Relaxed structures: Cs2Ga2As2O

Films of Cs2Ga2As2O with (110) faces were cut to different thicknesses. Each has the bulk's composition, and bare surfaces. Indices refer to the conventional cell of the ordered crystal (C2/m). The in-plane lattice was held at the bulk's, and all atoms relaxed.

Cs2Ga2As2O (C2/m), relaxed in HSE06:
{"group": "C2/m", "cell": {"a": 12.309, "b": 4.123, "c": 8.597, "beta": 120.08}, "sites": [["As", "4i", 0.2088, 0, 0.7881], ["Cs", "4i", 0.0607, 0.5, 0.3262], ["Ga", "4i", 0.1667, 0, 0.0508], ["O", "2a", 0, 0, 0]]}

Cs2Ga2As2O (C2/m), relaxed in r2SCAN+D4:
{"group": "C2/m", "cell": {"a": 12.297, "b": 4.098, "c": 8.491, "beta": 120.67}, "sites": [["As", "4i", 0.2071, 0, 0.7846], ["Cs", "4i", 0.0628, 0.5, 0.3296], ["Ga", "4i", 0.1674, 0, 0.0519], ["O", "2a", 0, 0, 0]]}

The (110) surface of Cs2Ga2As2O (C2/m), 3.8 Å film, relaxed in HSE06:
7
Lattice="6.4906 0.0048 0 -2.411 7.5621 0 0 0 16.3567" pbc="T T F"
Cs 1.4 2.181 6.562
As 4.578 1.072 7.459
O -1.113 6.823 8.178
Ga 0.711 6.844 8.199
Ga 3.553 6.807 8.158
As 2.098 5.017 8.898
Cs -1.215 3.903 9.795

The (110) surface of Cs2Ga2As2O (C2/m), 3.8 Å film, relaxed in PBEsol:
7
Lattice="6.4695 0 0 -2.4083 7.3296 0 0 0 16.3567" pbc="T T F"
Cs 1.38 2.072 6.589
As 4.561 1.09 7.427
O -1.114 6.613 8.178
Ga 0.721 6.632 8.203
Ga 3.521 6.593 8.153
As 2.089 4.805 8.93
Cs -1.2 3.823 9.768

The (110) surface of Cs2Ga2As2O (C2/m), 3.8 Å film, relaxed in r2SCAN:
7
Lattice="6.4978 0.0117 0 -2.4056 7.4962 0 0 0 16.3567" pbc="T T F"
Cs 1.385 2.154 6.556
As 4.578 1.072 7.441
O -1.107 6.765 8.178
Ga 0.724 6.787 8.198
Ga 3.56 6.755 8.159
As 2.111 4.973 8.915
Cs -1.194 3.879 9.801

The (110) surface of Cs2Ga2As2O (C2/m), 3.8 Å film, relaxed in r2SCAN+D4:
7
Lattice="6.4809 0.0175 0 -2.3924 7.4238 0 0 0 16.3567" pbc="T T F"
Cs 1.377 2.156 6.533
As 4.564 1.075 7.42
O -1.098 6.7 8.178
Ga 0.73 6.726 8.2
Ga 3.555 6.692 8.157
As 2.113 4.919 8.937
Cs -1.18 3.821 9.823

The (110) surface of Cs2Ga2As2O (C2/m), 7.6 Å film, relaxed in HSE06:
14
Lattice="6.4906 0.0048 0 -2.411 7.5621 0 0 0 20.1718" pbc="T T F"
Cs 1.307 1.841 6.304
As 4.512 0.915 7.302
Ga 0.66 6.771 8.052
O -1.151 6.879 8.091
Ga 3.588 7.088 8.739
As 2.04 5.036 9.007
Cs -1.18 3.809 9.319
Cs 2.663 1.536 10.852
As 5.934 0.314 11.165
Ga 1.974 5.824 11.433
O 0.223 6.028 12.08
Ga -1.589 6.137 12.12
As 3.461 4.435 12.87
Cs 0.175 3.504 13.868

The (110) surface of Cs2Ga2As2O (C2/m), 7.6 Å film, relaxed in PBEsol:
14
Lattice="6.4695 0 0 -2.4083 7.3296 0 0 0 20.1718" pbc="T T F"
Cs 1.352 1.907 6.423
As 4.546 0.97 7.313
Ga 0.711 6.576 8.037
O -1.102 6.754 8.154
Ga 3.588 6.905 8.763
As 2.073 4.829 8.986
Cs -1.132 3.739 9.429
Cs 2.606 1.44 10.743
As 5.87 0.349 11.186
Ga 1.947 5.603 11.409
O 0.167 5.754 12.017
Ga -1.645 5.932 12.135
As 3.397 4.208 12.859
Cs 0.122 3.271 13.749

The (110) surface of Cs2Ga2As2O (C2/m), 7.6 Å film, relaxed in r2SCAN:
14
Lattice="6.4978 0.0117 0 -2.4056 7.4962 0 0 0 20.1718" pbc="T T F"
Cs 1.347 1.956 6.367
As 4.558 0.939 7.295
Ga 0.71 6.733 8.038
O -1.096 6.897 8.171
Ga 3.62 7.062 8.753
As 2.084 4.994 8.982
Cs -1.132 3.797 9.405
Cs 2.621 1.505 10.767
As 5.903 0.319 11.189
Ga 1.962 5.748 11.419
O 0.18 5.901 12.001
Ga -1.626 6.065 12.134
As 3.43 4.375 12.876
Cs 0.143 3.346 13.805

The (110) surface of Cs2Ga2As2O (C2/m), 7.6 Å film, relaxed in r2SCAN+D4:
14
Lattice="6.4809 0.0175 0 -2.3924 7.4238 0 0 0 20.1718" pbc="T T F"
Cs 1.349 1.975 6.369
As 4.551 0.948 7.29
Ga 0.722 6.67 8.035
O -1.081 6.838 8.182
Ga 3.618 7.004 8.755
As 2.094 4.935 8.983
Cs -1.111 3.754 9.427
Cs 2.602 1.5 10.745
As 5.877 0.336 11.189
Ga 1.961 5.691 11.417
O 0.179 5.84 11.989
Ga -1.624 6.008 12.137
As 3.421 4.323 12.881
Cs 0.142 3.279 13.803

The (110) surface of Cs2Ga2As2O (C2/m), 11.4 Å film, relaxed in HSE06:
21
Lattice="6.4906 0.0048 0 -2.411 7.5621 0 0 0 23.987" pbc="T T F"
Cs 1.325 1.968 6.342
As 4.547 0.964 7.338
Ga 0.689 6.778 7.991
O -1.112 6.971 8.155
Ga 3.599 7.111 8.758
As 2.054 5.024 8.938
Cs -1.174 4.007 9.615
Cs 2.543 1.487 10.553
As 5.882 0.259 11.194
Ga 1.921 5.827 11.372
O 0.185 6.084 11.993
Ga -1.552 6.342 12.615
As 3.389 4.352 12.793
Cs 0.238 3.119 13.434
Cs 3.954 0.599 14.372
As -1.685 7.144 15.049
Ga 3.261 5.062 15.229
O 1.482 5.197 15.831
Ga -0.32 5.39 15.996
As 4.724 3.647 16.649
Cs 1.455 2.638 17.644

The (110) surface of Cs2Ga2As2O (C2/m), 11.4 Å film, relaxed in PBEsol:
21
Lattice="6.4695 0 0 -2.4083 7.3296 0 0 0 23.987" pbc="T T F"
Cs 1.334 1.958 6.432
As 4.547 1.015 7.374
Ga 0.711 6.576 7.996
O -1.096 6.798 8.174
Ga 3.582 6.91 8.773
As 2.06 4.813 8.942
Cs -1.155 3.927 9.696
Cs 2.527 1.426 10.554
As 5.857 0.301 11.194
Ga 1.925 5.629 11.361
O 0.18 5.896 11.993
Ga -1.565 6.162 12.626
As 3.381 4.161 12.793
Cs 0.242 3.036 13.433
Cs 3.923 0.534 14.291
As -1.7 6.978 15.045
Ga 3.248 4.881 15.214
O 1.456 4.993 15.813
Ga -0.352 5.215 15.99
As 4.69 3.446 16.613
Cs 1.434 2.504 17.555

The (110) surface of Cs2Ga2As2O (C2/m), 11.4 Å film, relaxed in r2SCAN:
21
Lattice="6.4978 0.0117 0 -2.4056 7.4962 0 0 0 23.987" pbc="T T F"
Cs 1.331 2.001 6.366
As 4.562 0.961 7.327
Ga 0.709 6.719 7.985
O -1.092 6.929 8.182
Ga 3.613 7.058 8.757
As 2.068 4.971 8.94
Cs -1.157 3.97 9.654
Cs 2.535 1.475 10.542
As 5.882 0.27 11.187
Ga 1.933 5.773 11.371
O 0.191 6.033 11.993
Ga -1.551 6.294 12.616
As 3.404 4.312 12.8
Cs 0.253 3.095 13.445
Cs 3.945 0.6 14.333
As -1.686 7.096 15.047
Ga 3.268 5.02 15.23
O 1.474 5.138 15.805
Ga -0.326 5.348 16.002
As 4.725 3.621 16.66
Cs 1.458 2.57 17.621

The (110) surface of Cs2Ga2As2O (C2/m), 11.4 Å film, relaxed in r2SCAN+D4:
21
Lattice="6.4809 0.0175 0 -2.3924 7.4238 0 0 0 23.987" pbc="T T F"
Cs 1.328 2.009 6.372
As 4.551 0.971 7.333
Ga 0.718 6.654 7.99
O -1.08 6.861 8.192
Ga 3.61 6.998 8.764
As 2.075 4.911 8.947
Cs -1.14 3.916 9.669
Cs 2.523 1.47 10.541
As 5.861 0.287 11.188
Ga 1.937 5.716 11.372
O 0.196 5.977 11.993
Ga -1.544 6.238 12.615
As 3.405 4.261 12.799
Cs 0.262 3.061 13.446
Cs 3.925 0.614 14.318
As -1.682 7.043 15.04
Ga 3.263 4.974 15.223
O 1.473 5.093 15.795
Ga -0.325 5.3 15.997
As 4.716 3.577 16.654
Cs 1.457 2.522 17.615
